Relaxed structures: Zr4NiGaN2

Biaxial strain was applied to Zr4NiGaN2 in the (0001) plane. Positive strain is tensile. Indices refer to the conventional cell of the ordered crystal (P-6m2). The atoms and the rest of the lattice relaxed, so that the only stress is the imposed one.

Zr4NiGaN2 (P-6m2), relaxed in SOGGA (VASP):
{"group": "P-6m2", "cell": {"a": 3.217, "c": 13.416}, "sites": [["Ga", "1d", "1/3", "2/3", 0.5], ["N", "2i", "2/3", "1/3", 0.2404], ["Ni", "1a", 0, 0, 0], ["Zr", "2g", 0, 0, 0.3341], ["Zr", "2h", "1/3", "2/3", 0.1441]]}

Zr4NiGaN2 (P-6m2), -1.5% biaxial strain in the (0001) plane, relaxed in r2SCAN (VASP):
{"group": "P-6m2", "cell": {"a": 3.213, "c": 13.635}, "sites": [["Ga", "1d", "1/3", "2/3", 0.5], ["N", "2i", "2/3", "1/3", 0.2405], ["Ni", "1a", 0, 0, 0], ["Zr", "2g", 0, 0, 0.3352], ["Zr", "2h", "1/3", "2/3", 0.1438]]}

Zr4NiGaN2 (P-6m2), -1.5% biaxial strain in the (0001) plane, relaxed in PBEsol (VASP):
{"group": "P-6m2", "cell": {"a": 3.181, "c": 13.578}, "sites": [["Ga", "1d", "1/3", "2/3", 0.5], ["N", "2i", "2/3", "1/3", 0.2404], ["Ni", "1a", 0, 0, 0], ["Zr", "2g", 0, 0, 0.3345], ["Zr", "2h", "1/3", "2/3", 0.1444]]}

Zr4NiGaN2 (P-6m2), -1.5% biaxial strain in the (0001) plane, relaxed in SOGGA (VASP):
{"group": "P-6m2", "cell": {"a": 3.168, "c": 13.591}, "sites": [["Ga", "1d", "1/3", "2/3", 0.5], ["N", "2i", "2/3", "1/3", 0.2405], ["Ni", "1a", 0, 0, 0], ["Zr", "2g", 0, 0, 0.3345], ["Zr", "2h", "1/3", "2/3", 0.1449]]}

Zr4NiGaN2 (P-6m2), -0.75% biaxial strain in the (0001) plane, relaxed in r2SCAN (VASP):
{"group": "P-6m2", "cell": {"a": 3.238, "c": 13.54}, "sites": [["Ga", "1d", "1/3", "2/3", 0.5], ["N", "2i", "2/3", "1/3", 0.2404], ["Ni", "1a", 0, 0, 0], ["Zr", "2g", 0, 0, 0.3349], ["Zr", "2h", "1/3", "2/3", 0.1431]]}

Zr4NiGaN2 (P-6m2), -0.75% biaxial strain in the (0001) plane, relaxed in PBEsol (VASP):
{"group": "P-6m2", "cell": {"a": 3.205, "c": 13.488}, "sites": [["Ga", "1d", "1/3", "2/3", 0.5], ["N", "2i", "2/3", "1/3", 0.2404], ["Ni", "1a", 0, 0, 0], ["Zr", "2g", 0, 0, 0.3343], ["Zr", "2h", "1/3", "2/3", 0.144]]}

Zr4NiGaN2 (P-6m2), -0.75% biaxial strain in the (0001) plane, relaxed in SOGGA (VASP):
{"group": "P-6m2", "cell": {"a": 3.192, "c": 13.503}, "sites": [["Ga", "1d", "1/3", "2/3", 0.5], ["N", "2i", "2/3", "1/3", 0.2405], ["Ni", "1a", 0, 0, 0], ["Zr", "2g", 0, 0, 0.3343], ["Zr", "2h", "1/3", "2/3", 0.1446]]}

Zr4NiGaN2 (P-6m2), +0.75% biaxial strain in the (0001) plane, relaxed in r2SCAN (VASP):
{"group": "P-6m2", "cell": {"a": 3.287, "c": 13.316}, "sites": [["Ga", "1d", "1/3", "2/3", 0.5], ["N", "2i", "2/3", "1/3", 0.24], ["Ni", "1a", 0, 0, 0], ["Zr", "2g", 0, 0, 0.3342], ["Zr", "2h", "1/3", "2/3", 0.1407]]}

Zr4NiGaN2 (P-6m2), +0.75% biaxial strain in the (0001) plane, relaxed in PBEsol (VASP):
{"group": "P-6m2", "cell": {"a": 3.254, "c": 13.296}, "sites": [["Ga", "1d", "1/3", "2/3", 0.5], ["N", "2i", "2/3", "1/3", 0.24], ["Ni", "1a", 0, 0, 0], ["Zr", "2g", 0, 0, 0.3337], ["Zr", "2h", "1/3", "2/3", 0.1426]]}

Zr4NiGaN2 (P-6m2), +0.75% biaxial strain in the (0001) plane, relaxed in SOGGA (VASP):
{"group": "P-6m2", "cell": {"a": 3.241, "c": 13.32}, "sites": [["Ga", "1d", "1/3", "2/3", 0.5], ["N", "2i", "2/3", "1/3", 0.2402], ["Ni", "1a", 0, 0, 0], ["Zr", "2g", 0, 0, 0.3338], ["Zr", "2h", "1/3", "2/3", 0.1434]]}

Zr4NiGaN2 (P-6m2), +1.5% biaxial strain in the (0001) plane, relaxed in r2SCAN (VASP):
{"group": "P-6m2", "cell": {"a": 3.311, "c": 13.222}, "sites": [["Ga", "1d", "1/3", "2/3", 0.5], ["N", "2i", "2/3", "1/3", 0.24], ["Ni", "1a", 0, 0, 0], ["Zr", "2g", 0, 0, 0.334], ["Zr", "2h", "1/3", "2/3", 0.1401]]}

Zr4NiGaN2 (P-6m2), +1.5% biaxial strain in the (0001) plane, relaxed in PBEsol (VASP):
{"group": "P-6m2", "cell": {"a": 3.278, "c": 13.192}, "sites": [["Ga", "1d", "1/3", "2/3", 0.5], ["N", "2i", "2/3", "1/3", 0.2397], ["Ni", "1a", 0, 0, 0], ["Zr", "2g", 0, 0, 0.3333], ["Zr", "2h", "1/3", "2/3", 0.1416]]}

Zr4NiGaN2 (P-6m2), +1.5% biaxial strain in the (0001) plane, relaxed in SOGGA (VASP):
{"group": "P-6m2", "cell": {"a": 3.265, "c": 13.217}, "sites": [["Ga", "1d", "1/3", "2/3", 0.5], ["N", "2i", "2/3", "1/3", 0.24], ["Ni", "1a", 0, 0, 0], ["Zr", "2g", 0, 0, 0.3334], ["Zr", "2h", "1/3", "2/3", 0.1425]]}

Zr4NiGaN2 (P-6m2), +1.5% biaxial strain in the (0001) plane, other dimensions held, relaxed in r2SCAN (VASP):
{"group": "P-6m2", "cell": {"a": 3.311, "c": 13.429}, "sites": [["Ga", "1d", "1/3", "2/3", 0.5], ["N", "2i", "2/3", "1/3", 0.2399], ["Ni", "1a", 0, 0, 0], ["Zr", "2g", 0, 0, 0.3334], ["Zr", "2h", "1/3", "2/3", 0.1412]]}

Zr4NiGaN2 (P-6m2), +1.5% biaxial strain in the (0001) plane, other dimensions held, relaxed in PBEsol (VASP):
{"group": "P-6m2", "cell": {"a": 3.278, "c": 13.396}, "sites": [["Ga", "1d", "1/3", "2/3", 0.5], ["N", "2i", "2/3", "1/3", 0.2399], ["Ni", "1a", 0, 0, 0], ["Zr", "2g", 0, 0, 0.3329], ["Zr", "2h", "1/3", "2/3", 0.1429]]}

Zr4NiGaN2 (P-6m2), +1.5% biaxial strain in the (0001) plane, other dimensions held, relaxed in SOGGA (VASP):
{"group": "P-6m2", "cell": {"a": 3.265, "c": 13.416}, "sites": [["Ga", "1d", "1/3", "2/3", 0.5], ["N", "2i", "2/3", "1/3", 0.2402], ["Ni", "1a", 0, 0, 0], ["Zr", "2g", 0, 0, 0.333], ["Zr", "2h", "1/3", "2/3", 0.1438]]}
